Relaxed structures: Ge5Si3

Biaxial strain was applied to Ge5Si3 in the (0001) plane. Positive strain is tensile. Indices refer to the conventional cell of the ordered crystal (R3m). On the cubic axes of the simpler crystal in which Si and Ge aren't told apart, (0001) is of the type {111}. The atoms and the rest of the lattice relaxed, so that the only stress is the imposed one.

Ge5Si3 (R3m), relaxed in LDA (VASP):
{"group": "R3m", "cell": {"a": 3.917, "c": 76.678}, "sites": [["Ge", "3a", 0, 0, 0.001], ["Ge", "3a", 0, 0, 0.1241], ["Ge", "3a", 0, 0, 0.2493], ["Ge", "3a", 0, 0, 0.3453], ["Ge", "3a", 0, 0, 0.4684], ["Ge", "3a", 0, 0, 0.5935], ["Ge", "3a", 0, 0, 0.6252], ["Ge", "3a", 0, 0, 0.8429], ["Ge", "3a", 0, 0, 0.8747], ["Ge", "3a", 0, 0, 0.9694], ["Si", "3a", 0, 0, 0.093], ["Si", "3a", 0, 0, 0.2182], ["Si", "3a", 0, 0, 0.3764], ["Si", "3a", 0, 0, 0.4994], ["Si", "3a", 0, 0, 0.7194], ["Si", "3a", 0, 0, 0.75]]}

Ge5Si3 (R3m), -1.5% biaxial strain in the (0001) plane, relaxed in LDA (VASP):
{"group": "R3m", "cell": {"a": 3.858, "c": 77.158}, "sites": [["Ge", "3a", 0, 0, 0.0009], ["Ge", "3a", 0, 0, 0.124], ["Ge", "3a", 0, 0, 0.2491], ["Ge", "3a", 0, 0, 0.3454], ["Ge", "3a", 0, 0, 0.4685], ["Ge", "3a", 0, 0, 0.5936], ["Ge", "3a", 0, 0, 0.625], ["Ge", "3a", 0, 0, 0.843], ["Ge", "3a", 0, 0, 0.8746], ["Ge", "3a", 0, 0, 0.9695], ["Si", "3a", 0, 0, 0.0931], ["Si", "3a", 0, 0, 0.2183], ["Si", "3a", 0, 0, 0.3763], ["Si", "3a", 0, 0, 0.4993], ["Si", "3a", 0, 0, 0.7195], ["Si", "3a", 0, 0, 0.7499]]}

Ge5Si3 (R3m), +1.5% biaxial strain in the (0001) plane, relaxed in LDA (VASP):
{"group": "R3m", "cell": {"a": 3.976, "c": 76.23}, "sites": [["Ge", "3a", 0, 0, 0.0307], ["Ge", "3a", 0, 0, 0.1252], ["Ge", "3a", 0, 0, 0.1573], ["Ge", "3a", 0, 0, 0.3747], ["Ge", "3a", 0, 0, 0.4066], ["Ge", "3a", 0, 0, 0.5318], ["Ge", "3a", 0, 0, 0.6548], ["Ge", "3a", 0, 0, 0.7506], ["Ge", "3a", 0, 0, 0.8758], ["Ge", "3a", 0, 0, 0.9988], ["Si", "3a", 0, 0, 0.2499], ["Si", "3a", 0, 0, 0.2807], ["Si", "3a", 0, 0, 0.5005], ["Si", "3a", 0, 0, 0.6235], ["Si", "3a", 0, 0, 0.7819], ["Si", "3a", 0, 0, 0.9071]]}

Ge5Si3 (R3m), +3% biaxial strain in the (0001) plane, relaxed in LDA (VASP):
{"group": "R3m", "cell": {"a": 4.035, "c": 75.793}, "sites": [["Ge", "3a", 0, 0, 0.0013], ["Ge", "3a", 0, 0, 0.1243], ["Ge", "3a", 0, 0, 0.2495], ["Ge", "3a", 0, 0, 0.345], ["Ge", "3a", 0, 0, 0.4681], ["Ge", "3a", 0, 0, 0.5933], ["Ge", "3a", 0, 0, 0.6254], ["Ge", "3a", 0, 0, 0.8426], ["Ge", "3a", 0, 0, 0.875], ["Ge", "3a", 0, 0, 0.9691], ["Si", "3a", 0, 0, 0.0928], ["Si", "3a", 0, 0, 0.218], ["Si", "3a", 0, 0, 0.3766], ["Si", "3a", 0, 0, 0.4996], ["Si", "3a", 0, 0, 0.7192], ["Si", "3a", 0, 0, 0.7502]]}

Ge5Si3 (R3m), +3% biaxial strain in the (0001) plane, other dimensions held, relaxed in LDA (VASP):
{"group": "R3m", "cell": {"a": 4.035, "c": 76.679}, "sites": [["Ge", "3a", 0, 0, 0.0012], ["Ge", "3a", 0, 0, 0.1243], ["Ge", "3a", 0, 0, 0.2494], ["Ge", "3a", 0, 0, 0.3451], ["Ge", "3a", 0, 0, 0.4682], ["Ge", "3a", 0, 0, 0.5933], ["Ge", "3a", 0, 0, 0.6254], ["Ge", "3a", 0, 0, 0.8427], ["Ge", "3a", 0, 0, 0.8749], ["Ge", "3a", 0, 0, 0.9692], ["Si", "3a", 0, 0, 0.0929], ["Si", "3a", 0, 0, 0.2181], ["Si", "3a", 0, 0, 0.3765], ["Si", "3a", 0, 0, 0.4995], ["Si", "3a", 0, 0, 0.7193], ["Si", "3a", 0, 0, 0.7501]]}
